Relaxed structures: Fe7Co

In Fe7Co, every Co atom was replaced by Mn, Ni, Cu or Ru. Each began in the structure of Fe7Co, and the atoms and the lattice relaxed within its symmetry.

Fe7Co (Fm-3m), spin-polarized, relaxed in HSE12s:
{"group": "Fm-3m", "cell": {"a": 7.537}, "sites": [["Co", "4a", 0, 0, 0], ["Fe", "4b", 0, 0, 0.5], ["Fe", "24d", 0, 0.25, 0.25]]}

MnFe7 (Fm-3m), spin-polarized, relaxed in PBEsol (doubtful):
{"group": "Fm-3m", "cell": {"a": 6.897}, "sites": [["Fe", "4b", 0, 0, 0.5], ["Fe", "24d", 0, 0.25, 0.25], ["Mn", "4a", 0, 0, 0]]}

MnFe7 (Fm-3m), spin-polarized, relaxed in r2SCAN+rVV10:
{"group": "Fm-3m", "cell": {"a": 7.334}, "sites": [["Fe", "4b", 0, 0, 0.5], ["Fe", "24d", 0, 0.25, 0.25], ["Mn", "4a", 0, 0, 0]]}

MnFe7 (Fm-3m), spin-polarized, relaxed in HSE06:
{"group": "Fm-3m", "cell": {"a": 7.505}, "sites": [["Fe", "4b", 0, 0, 0.5], ["Fe", "24d", 0, 0.25, 0.25], ["Mn", "4a", 0, 0, 0]]}

MnFe7 (Fm-3m), spin-polarized, relaxed in HSE12s:
{"group": "Fm-3m", "cell": {"a": 7.602}, "sites": [["Fe", "4b", 0, 0, 0.5], ["Fe", "24d", 0, 0.25, 0.25], ["Mn", "4a", 0, 0, 0]]}

Fe7Ni (Fm-3m), spin-polarized, not the ground state, relaxed in PBEsol (doubtful):
{"group": "Fm-3m", "cell": {"a": 6.901}, "sites": [["Fe", "4b", 0, 0, 0.5], ["Fe", "24d", 0, 0.25, 0.25], ["Ni", "4a", 0, 0, 0]]}

Fe7Ni (Fm-3m), spin-polarized, not the ground state, relaxed in r2SCAN+rVV10:
{"group": "Fm-3m", "cell": {"a": 7.223}, "sites": [["Fe", "4b", 0, 0, 0.5], ["Fe", "24d", 0, 0.25, 0.25], ["Ni", "4a", 0, 0, 0]]}

Fe7Ni (Fm-3m), spin-polarized, not the ground state, relaxed in HSE06:
{"group": "Fm-3m", "cell": {"a": 7.368}, "sites": [["Fe", "4b", 0, 0, 0.5], ["Fe", "24d", 0, 0.25, 0.25], ["Ni", "4a", 0, 0, 0]]}

Fe7Ni (Fm-3m), spin-polarized, not the ground state, relaxed in HSE12s:
{"group": "Fm-3m", "cell": {"a": 7.451}, "sites": [["Fe", "4b", 0, 0, 0.5], ["Fe", "24d", 0, 0.25, 0.25], ["Ni", "4a", 0, 0, 0]]}

Fe7Cu (Fm-3m), spin-polarized, unstable to distortion according to a learned potential, relaxed in PBEsol (doubtful):
{"group": "Fm-3m", "cell": {"a": 6.954}, "sites": [["Cu", "4a", 0, 0, 0], ["Fe", "4b", 0, 0, 0.5], ["Fe", "24d", 0, 0.25, 0.25]]}

Fe7Cu (Fm-3m), spin-polarized, unstable to distortion according to a learned potential, relaxed in r2SCAN+rVV10:
{"group": "Fm-3m", "cell": {"a": 7.238}, "sites": [["Cu", "4a", 0, 0, 0], ["Fe", "4b", 0, 0, 0.5], ["Fe", "24d", 0, 0.25, 0.25]]}

Fe7Cu (Fm-3m), spin-polarized, unstable to distortion according to a learned potential, relaxed in HSE06:
{"group": "Fm-3m", "cell": {"a": 7.415}, "sites": [["Cu", "4a", 0, 0, 0], ["Fe", "4b", 0, 0, 0.5], ["Fe", "24d", 0, 0.25, 0.25]]}

Fe7Cu (Fm-3m), spin-polarized, unstable to distortion according to a learned potential, relaxed in HSE12s:
{"group": "Fm-3m", "cell": {"a": 7.508}, "sites": [["Cu", "4a", 0, 0, 0], ["Fe", "4b", 0, 0, 0.5], ["Fe", "24d", 0, 0.25, 0.25]]}

Fe7Ru (Fm-3m), spin-polarized, relaxed in PBEsol:
{"group": "Fm-3m", "cell": {"a": 6.952}, "sites": [["Fe", "4b", 0, 0, 0.5], ["Fe", "24d", 0, 0.25, 0.25], ["Ru", "4a", 0, 0, 0]]}

Fe7Ru (Fm-3m), spin-polarized, relaxed in r2SCAN+rVV10:
{"group": "Fm-3m", "cell": {"a": 7.354}, "sites": [["Fe", "4b", 0, 0, 0.5], ["Fe", "24d", 0, 0.25, 0.25], ["Ru", "4a", 0, 0, 0]]}

Fe7Ru (Fm-3m), spin-polarized, relaxed in HSE06:
{"group": "Fm-3m", "cell": {"a": 7.486}, "sites": [["Fe", "4b", 0, 0, 0.5], ["Fe", "24d", 0, 0.25, 0.25], ["Ru", "4a", 0, 0, 0]]}

Fe7Ru (Fm-3m), spin-polarized, relaxed in HSE12s:
{"group": "Fm-3m", "cell": {"a": 7.58}, "sites": [["Fe", "4b", 0, 0, 0.5], ["Fe", "24d", 0, 0.25, 0.25], ["Ru", "4a", 0, 0, 0]]}
